Relaxed structures: CdO

Hydrostatic pressure was applied to CdO. The atoms and the lattice relaxed at each pressure.

CdO (P63mc), relaxed in PBEsol (VASP):
{"group": "P6_3mc", "cell": {"a": 3.606, "c": 11.59}, "sites": [["Cd", "2a", 0, 0, 0.4998], ["Cd", "2b", "1/3", "2/3", 0.2501], ["O", "2a", 0, 0, 0.1903], ["O", "2b", "1/3", "2/3", 0.4398]]}

CdO (P63mc), relaxed in vdW-DF3-opt2 (Quantum ESPRESSO):
{"group": "P6_3mc", "cell": {"a": 3.626, "c": 11.67}, "sites": [["Cd", "2a", 0, 0, 0.4999], ["Cd", "2b", "1/3", "2/3", 0.2501], ["O", "2a", 0, 0, 0.1902], ["O", "2b", "1/3", "2/3", 0.4397]]}

CdO (P63mc), relaxed in HSE06 (VASP):
{"group": "P6_3mc", "cell": {"a": 3.622, "c": 11.647}, "sites": [["Cd", "2a", 0, 0, 0.4998], ["Cd", "2b", "1/3", "2/3", 0.2502], ["O", "2a", 0, 0, 0.1902], ["O", "2b", "1/3", "2/3", 0.4398]]}

CdO (P63mc), at 4 GPa, relaxed in PBEsol (VASP):
{"group": "P6_3mc", "cell": {"a": 3.572, "c": 11.407}, "sites": [["Cd", "2a", 0, 0, 0.4993], ["Cd", "2b", "1/3", "2/3", 0.2495], ["O", "2a", 0, 0, 0.1908], ["O", "2b", "1/3", "2/3", 0.4404]]}

CdO (P63mc), at 4 GPa, relaxed in vdW-DF3-opt2 (Quantum ESPRESSO):
{"group": "P6_3mc", "cell": {"a": 3.591, "c": 11.464}, "sites": [["Cd", "2a", 0, 0, 0.4993], ["Cd", "2b", "1/3", "2/3", 0.2494], ["O", "2a", 0, 0, 0.1909], ["O", "2b", "1/3", "2/3", 0.4404]]}

CdO (P63mc), at 4 GPa, relaxed in r2SCAN (VASP):
{"group": "P6_3mc", "cell": {"a": 3.593, "c": 11.416}, "sites": [["Cd", "2a", 0, 0, 0.4989], ["Cd", "2b", "1/3", "2/3", 0.2491], ["O", "2a", 0, 0, 0.1913], ["O", "2b", "1/3", "2/3", 0.4408]]}

CdO (P63mc), at 4 GPa, relaxed in HSE06 (VASP):
{"group": "P6_3mc", "cell": {"a": 3.585, "c": 11.486}, "sites": [["Cd", "2a", 0, 0, 0.4995], ["Cd", "2b", "1/3", "2/3", 0.2498], ["O", "2a", 0, 0, 0.1905], ["O", "2b", "1/3", "2/3", 0.4401]]}

CdO (P63mc), at 8 GPa, relaxed in PBEsol (VASP):
{"group": "P6_3mc", "cell": {"a": 3.57, "c": 11.043}, "sites": [["Cd", "2a", 0, 0, 0.4965], ["Cd", "2b", "1/3", "2/3", 0.2466], ["O", "2a", 0, 0, 0.1938], ["O", "2b", "1/3", "2/3", 0.443]]}

CdO (P63mc), at 8 GPa, relaxed in vdW-DF3-opt2 (Quantum ESPRESSO):
{"group": "P6_3mc", "cell": {"a": 3.589, "c": 11.082}, "sites": [["Cd", "2a", 0, 0, 0.4964], ["Cd", "2b", "1/3", "2/3", 0.2464], ["O", "2a", 0, 0, 0.194], ["O", "2b", "1/3", "2/3", 0.4431]]}

CdO (P63mc), at 8 GPa, relaxed in r2SCAN (VASP):
{"group": "P6_3mc", "cell": {"a": 3.592, "c": 11.051}, "sites": [["Cd", "2a", 0, 0, 0.4961], ["Cd", "2b", "1/3", "2/3", 0.2462], ["O", "2a", 0, 0, 0.1943], ["O", "2b", "1/3", "2/3", 0.4434]]}

CdO (P63mc), at 8 GPa, relaxed in HSE06 (VASP):
{"group": "P6_3mc", "cell": {"a": 3.558, "c": 11.311}, "sites": [["Cd", "2a", 0, 0, 0.4989], ["Cd", "2b", "1/3", "2/3", 0.2492], ["O", "2a", 0, 0, 0.1912], ["O", "2b", "1/3", "2/3", 0.4407]]}

CdO (P63mc), at 16 GPa, relaxed in PBEsol (VASP) (doubtful):
{"group": "P6_3mc", "cell": {"a": 3.693, "c": 9.08}, "sites": [["Cd", "2a", 0, 0, 0.4712], ["Cd", "2b", "1/3", "2/3", 0.2137], ["O", "2a", 0, 0, 0.2223], ["O", "2b", "1/3", "2/3", 0.4727]]}

CdO (P63mc), at 16 GPa, relaxed in vdW-DF3-opt2 (Quantum ESPRESSO):
{"group": "P6_3mc", "cell": {"a": 3.706, "c": 9.135}, "sites": [["Cd", "2a", 0, 0, 0.4711], ["Cd", "2b", "1/3", "2/3", 0.2138], ["O", "2a", 0, 0, 0.2223], ["O", "2b", "1/3", "2/3", 0.4728]]}

CdO (P63mc), at 16 GPa, relaxed in r2SCAN (VASP):
{"group": "P6_3mc", "cell": {"a": 3.711, "c": 9.114}, "sites": [["Cd", "2a", 0, 0, 0.4706], ["Cd", "2b", "1/3", "2/3", 0.2145], ["O", "2a", 0, 0, 0.2215], ["O", "2b", "1/3", "2/3", 0.4735]]}

CdO (P63mc), at 16 GPa, relaxed in HSE06 (VASP):
{"group": "P6_3mc", "cell": {"a": 3.696, "c": 9.234}, "sites": [["Cd", "2a", 0, 0, 0.4715], ["Cd", "2b", "1/3", "2/3", 0.2186], ["O", "2a", 0, 0, 0.2202], ["O", "2b", "1/3", "2/3", 0.4698]]}
